Relaxed structures from a DFT study of Bi on Al's site in AlN (P63mc); neutral

They can include metastable forms, forms that only their symmetry keeps from distorting, and reference structures, such as a clean host or a free molecule. Many lattices were held, and may come from another functional.

A supercell with the defect (35 Al, 1 Bi and 36 N atoms), relaxed in r2SCAN:
72
Lattice="9.3154 0 0 4.6577 8.0673 0 0 0 9.952" pbc="T T T"
Al 4.658 4.482 0.011
Al 9.316 7.171 0.005
Bi 9.315 1.793 0.122
N 3.085 1.781 1.903
N 6.226 1.781 1.903
N 4.656 4.48 1.903
N 7.778 4.469 1.903
N 10.849 4.469 1.903
N 6.207 7.189 1.903
N 9.313 7.169 1.902
N 12.419 7.189 1.903
Al 4.658 0.894 2.489
Al 3.1 3.582 2.49
Al 6.216 3.582 2.49
Al 4.658 6.281 2.49
Al 7.765 6.276 2.489
Al 10.866 6.276 2.489
Al 1.601 0.868 2.645
Al 7.714 0.868 2.645
N 9.313 1.791 2.568
Al 9.315 3.642 2.644
N 4.66 0.898 4.378
N 3.11 3.589 4.382
N 6.211 3.589 4.382
N 4.66 6.274 4.382
N 7.766 6.277 4.378
N 10.87 6.277 4.378
N 1.632 0.854 4.515
N 7.689 0.854 4.515
N 9.318 3.676 4.514
Al 9.316 1.793 4.833
Al 3.141 1.805 5.005
Al 6.175 1.805 5.005
Al 4.658 4.482 4.982
Al 7.736 4.507 5.005
Al 10.896 4.508 5.005
Al 6.219 7.135 5.005
Al 12.413 7.135 5.005
Al 9.316 7.171 4.978
N 9.313 1.791 6.845
N 3.136 1.814 6.875
N 6.175 1.813 6.875
N 4.656 4.48 6.885
N 7.724 4.497 6.875
N 10.902 4.497 6.875
N 6.205 7.129 6.875
N 12.422 7.129 6.875
N 9.313 7.169 6.882
Al 1.576 0.883 7.349
Al 7.739 0.883 7.349
Al 9.315 3.612 7.349
Al 4.658 0.897 7.481
Al 3.111 3.589 7.476
Al 6.204 3.589 7.476
Al 4.658 6.268 7.476
Al 7.763 6.274 7.481
Al 10.868 6.274 7.481
N 1.761 0.78 9.213
N 7.559 0.78 9.213
N 9.318 3.826 9.213
N 4.66 0.891 9.375
N 3.104 3.585 9.382
N 6.217 3.585 9.382
N 4.66 6.281 9.382
N 7.772 6.281 9.375
N 10.864 6.28 9.375
Al 3.143 1.782 9.948
Al 6.173 1.782 9.948
Al 7.754 4.521 9.948
Al 10.877 4.521 9.948
Al 6.239 7.144 9.948
Al 12.392 7.144 9.948

A supercell with the defect (95 Al, 1 Bi and 96 N atoms), relaxed in r2SCAN:
192
Lattice="12.4205 0 0 6.2102 10.7565 0 0 0 14.928" pbc="T T T"
Al 3.175 1.78 0.003
Al 6.21 1.797 0.013
Al 9.245 1.78 0.002
Al 4.658 4.482 0.007
Al 7.763 4.482 0.006
Al 10.844 4.548 0.003
Al 13.997 4.548 0.003
Al 6.21 7.171 0.006
Al 9.311 7.168 0.013
Al 12.42 7.177 0.002
Al 15.53 7.168 0.013
Al 7.808 9.806 0.003
Al 17.032 9.806 0.002
Al 10.874 9.857 0.002
Al 13.967 9.857 0.002
Bi 12.419 1.791 0.069
N 3.095 1.785 1.91
N 6.21 1.796 1.912
N 9.325 1.785 1.909
N 4.652 4.479 1.908
N 7.768 4.479 1.908
N 10.879 4.477 1.91
N 13.962 4.477 1.91
N 6.21 7.177 1.908
N 9.312 7.169 1.912
N 12.42 7.169 1.906
N 15.528 7.169 1.912
N 7.764 9.872 1.91
N 10.866 9.861 1.906
N 13.974 9.861 1.906
N 17.076 9.872 1.909
N 12.421 1.793 2.422
Al 4.661 0.895 2.502
Al 7.76 0.895 2.502
Al 3.099 3.582 2.504
Al 6.21 3.587 2.497
Al 9.323 3.581 2.504
Al 4.659 6.274 2.497
Al 7.762 6.274 2.498
Al 10.867 6.278 2.502
Al 13.974 6.278 2.502
Al 6.21 8.972 2.504
Al 9.318 8.962 2.502
Al 12.421 8.964 2.494
Al 15.523 8.962 2.502
Al 1.597 0.872 2.625
Al 10.825 0.872 2.625
Al 12.421 3.636 2.625
N 4.664 0.898 4.399
N 7.758 0.898 4.398
N 3.103 3.584 4.406
N 6.211 3.587 4.393
N 9.319 3.584 4.406
N 4.659 6.275 4.394
N 7.762 6.275 4.394
N 10.865 6.28 4.399
N 13.977 6.28 4.399
N 6.211 8.968 4.406
N 9.318 8.959 4.398
N 12.421 8.964 4.391
N 15.524 8.959 4.398
N 1.608 0.865 4.495
N 10.814 0.866 4.495
N 12.421 3.65 4.495
Al 12.421 1.793 4.921
Al 3.129 1.796 5.026
Al 6.21 1.795 4.986
Al 9.292 1.796 5.026
Al 4.66 4.483 4.985
Al 7.761 4.483 4.985
Al 10.854 4.501 5.026
Al 13.988 4.501 5.026
Al 6.21 7.168 4.985
Al 9.314 7.17 4.986
Al 12.421 7.173 4.985
Al 15.527 7.17 4.986
Al 7.772 9.839 5.026
Al 17.069 9.839 5.026
Al 10.869 9.859 4.985
Al 13.972 9.859 4.985
N 3.118 1.798 6.912
N 6.21 1.794 6.882
N 9.302 1.798 6.912
N 12.42 1.792 6.866
N 4.662 4.484 6.879
N 7.758 4.484 6.879
N 10.856 4.49 6.912
N 13.984 4.49 6.912
N 6.21 7.165 6.879
N 9.313 7.17 6.882
N 12.42 7.173 6.881
N 15.527 7.17 6.881
N 7.764 9.846 6.911
N 17.076 9.846 6.911
N 10.869 9.859 6.881
N 13.971 9.859 6.881
Al 1.547 0.9 7.461
Al 4.666 0.893 7.478
Al 7.755 0.893 7.477
Al 10.874 0.9 7.461
Al 3.117 3.592 7.48
Al 6.21 3.587 7.473
Al 9.304 3.592 7.48
Al 12.421 3.579 7.461
Al 4.659 6.274 7.473
Al 7.762 6.274 7.473
Al 10.867 6.283 7.478
Al 13.974 6.283 7.478
Al 6.21 8.951 7.48
Al 9.323 8.959 7.478
Al 12.421 8.964 7.474
Al 15.518 8.959 7.477
N 1.552 0.897 9.371
N 4.667 0.891 9.367
N 7.755 0.891 9.367
N 10.869 0.897 9.371
N 3.117 3.593 9.364
N 6.211 3.587 9.37
N 9.305 3.593 9.364
N 12.421 3.585 9.372
N 4.659 6.275 9.37
N 7.763 6.275 9.37
N 10.869 6.285 9.367
N 13.973 6.285 9.367
N 6.211 8.951 9.364
N 9.325 8.96 9.367
N 12.421 8.964 9.371
N 15.516 8.96 9.367
Al 3.117 1.798 9.933
Al 9.303 1.798 9.932
Al 10.857 4.489 9.933
Al 13.984 4.489 9.933
Al 7.764 9.847 9.933
Al 17.077 9.847 9.932
Al 6.21 1.794 9.96
Al 12.42 1.793 9.96
Al 4.662 4.484 9.963
Al 7.759 4.484 9.963
Al 6.21 7.167 9.963
Al 9.315 7.171 9.96
Al 12.421 7.173 9.962
Al 15.526 7.171 9.96
Al 10.87 9.859 9.962
Al 13.971 9.859 9.962
N 3.13 1.806 11.818
N 9.289 1.806 11.817
N 10.844 4.496 11.819
N 13.997 4.496 11.818
N 7.764 9.831 11.818
N 17.077 9.831 11.817
N 6.21 1.796 11.853
N 12.42 1.792 11.889
N 4.662 4.484 11.862
N 7.758 4.484 11.862
N 6.21 7.166 11.862
N 9.311 7.168 11.853
N 12.42 7.17 11.86
N 15.529 7.168 11.853
N 10.867 9.86 11.86
N 13.973 9.86 11.86
Al 1.603 0.867 12.366
Al 4.664 0.898 12.442
Al 7.757 0.898 12.442
Al 10.817 0.867 12.365
Al 3.106 3.586 12.431
Al 6.21 3.585 12.447
Al 9.315 3.586 12.43
Al 12.421 3.643 12.366
Al 4.657 6.275 12.447
Al 7.763 6.275 12.448
Al 10.863 6.279 12.442
Al 13.978 6.279 12.442
Al 6.21 8.963 12.43
Al 9.317 8.957 12.442
Al 15.524 8.958 12.442
Al 12.421 8.964 12.45
N 1.816 0.746 14.209
N 10.603 0.744 14.207
N 12.421 3.889 14.21
N 4.701 0.893 14.342
N 7.719 0.893 14.342
N 3.099 3.582 14.345
N 6.211 3.588 14.35
N 9.323 3.581 14.344
N 4.66 6.274 14.35
N 7.761 6.274 14.35
N 10.85 6.314 14.342
N 13.991 6.314 14.342
N 9.341 8.928 14.342
N 15.501 8.928 14.342
N 6.21 8.973 14.344
N 12.421 8.964 14.346

A supercell with the defect (35 Al, 1 Bi and 36 N atoms), relaxed in HSE06 with r2SCAN's correction to the forces for the k-mesh:
72
Lattice="9.3133 0 0 4.6567 8.0656 0 0 0 9.9491" pbc="T T T"
Al 4.657 4.481 0.012
Al 9.314 7.17 0.006
Bi 9.314 1.793 0.128
N 3.082 1.78 1.9
N 6.226 1.78 1.9
N 4.654 4.479 1.903
N 7.777 4.467 1.9
N 10.845 4.467 1.9
N 6.206 7.189 1.9
N 9.311 7.167 1.902
N 12.416 7.189 1.9
Al 4.656 0.895 2.487
Al 3.098 3.581 2.488
Al 6.215 3.581 2.488
Al 4.657 6.281 2.488
Al 7.762 6.274 2.488
Al 10.864 6.274 2.488
Al 1.601 0.868 2.649
Al 7.712 0.868 2.649
N 9.311 1.79 2.61
Al 9.313 3.641 2.649
N 4.659 0.898 4.376
N 3.109 3.588 4.38
N 6.21 3.588 4.381
N 4.659 6.273 4.381
N 7.764 6.276 4.376
N 10.868 6.276 4.376
N 1.638 0.85 4.519
N 7.68 0.85 4.519
N 9.316 3.683 4.519
Al 9.313 1.793 4.809
Al 3.142 1.804 5.005
Al 6.172 1.804 5.005
Al 4.657 4.481 4.978
Al 7.733 4.508 5.005
Al 10.895 4.508 5.005
Al 6.218 7.132 5.005
Al 12.409 7.132 5.005
Al 9.314 7.17 4.974
N 9.311 1.79 6.832
N 3.136 1.814 6.875
N 6.173 1.813 6.876
N 4.654 4.479 6.882
N 7.722 4.496 6.875
N 10.9 4.497 6.875
N 6.204 7.127 6.875
N 12.419 7.127 6.875
N 9.311 7.167 6.878
Al 1.572 0.885 7.339
Al 7.742 0.885 7.339
Al 9.313 3.607 7.339
Al 4.657 0.896 7.478
Al 3.111 3.589 7.474
Al 6.202 3.589 7.474
Al 4.657 6.265 7.474
Al 7.762 6.273 7.478
Al 10.865 6.274 7.478
N 1.743 0.79 9.209
N 7.576 0.79 9.209
N 9.316 3.805 9.209
N 4.66 0.891 9.372
N 3.103 3.585 9.38
N 6.215 3.585 9.38
N 4.66 6.28 9.38
N 7.771 6.28 9.372
N 10.861 6.28 9.372
Al 3.14 1.781 9.943
Al 6.174 1.782 9.943
Al 7.754 4.518 9.943
Al 10.874 4.518 9.943
Al 6.237 7.145 9.943
Al 12.391 7.145 9.943

A supercell with the defect (35 Al, 1 Bi and 36 N atoms), relaxed in PBEsol with r2SCAN's correction to the forces for the k-mesh:
72
Lattice="9.3391 0 0 4.6695 8.0879 0 0 0 9.9644" pbc="T T T"
Al 4.67 4.494 0.011
Al 9.339 7.19 0.005
Bi 9.341 1.799 0.126
N 3.092 1.786 1.905
N 6.241 1.786 1.906
N 4.667 4.491 1.907
N 7.797 4.48 1.906
N 10.876 4.48 1.905
N 6.222 7.207 1.906
N 9.336 7.187 1.905
N 12.451 7.207 1.906
Al 4.669 0.896 2.49
Al 3.108 3.591 2.491
Al 6.231 3.591 2.491
Al 4.669 6.296 2.491
Al 7.784 6.291 2.49
Al 10.894 6.291 2.49
Al 1.607 0.869 2.645
Al 7.732 0.869 2.646
N 9.336 1.795 2.567
Al 9.339 3.653 2.645
N 4.672 0.9 4.383
N 3.119 3.599 4.387
N 6.226 3.598 4.388
N 4.673 6.29 4.388
N 7.787 6.294 4.383
N 10.897 6.294 4.383
N 1.634 0.858 4.523
N 7.71 0.858 4.523
N 9.342 3.684 4.523
Al 9.339 1.798 4.844
Al 3.151 1.81 5.01
Al 6.189 1.81 5.011
Al 4.67 4.494 4.987
Al 7.753 4.519 5.01
Al 10.926 4.519 5.01
Al 6.234 7.151 5.011
Al 9.34 7.19 4.983
Al 12.445 7.151 5.011
N 9.336 1.795 6.85
N 3.144 1.819 6.885
N 6.19 1.818 6.886
N 4.667 4.491 6.895
N 7.743 4.508 6.885
N 10.93 4.508 6.885
N 6.22 7.146 6.885
N 12.453 7.146 6.886
N 9.336 7.187 6.891
Al 1.579 0.886 7.355
Al 7.76 0.886 7.355
Al 9.339 3.62 7.354
Al 4.669 0.898 7.491
Al 3.119 3.598 7.486
Al 6.219 3.598 7.486
Al 4.669 6.283 7.486
Al 7.783 6.29 7.491
Al 10.895 6.291 7.491
N 1.767 0.782 9.223
N 7.58 0.783 9.224
N 9.342 3.837 9.223
N 4.673 0.893 9.389
N 3.113 3.595 9.396
N 6.232 3.595 9.396
N 4.672 6.297 9.396
N 7.792 6.297 9.389
N 10.892 6.297 9.389
Al 3.151 1.787 9.96
Al 6.19 1.788 9.96
Al 7.773 4.531 9.96
Al 10.906 4.531 9.96
Al 6.253 7.163 9.961
Al 12.426 7.163 9.961
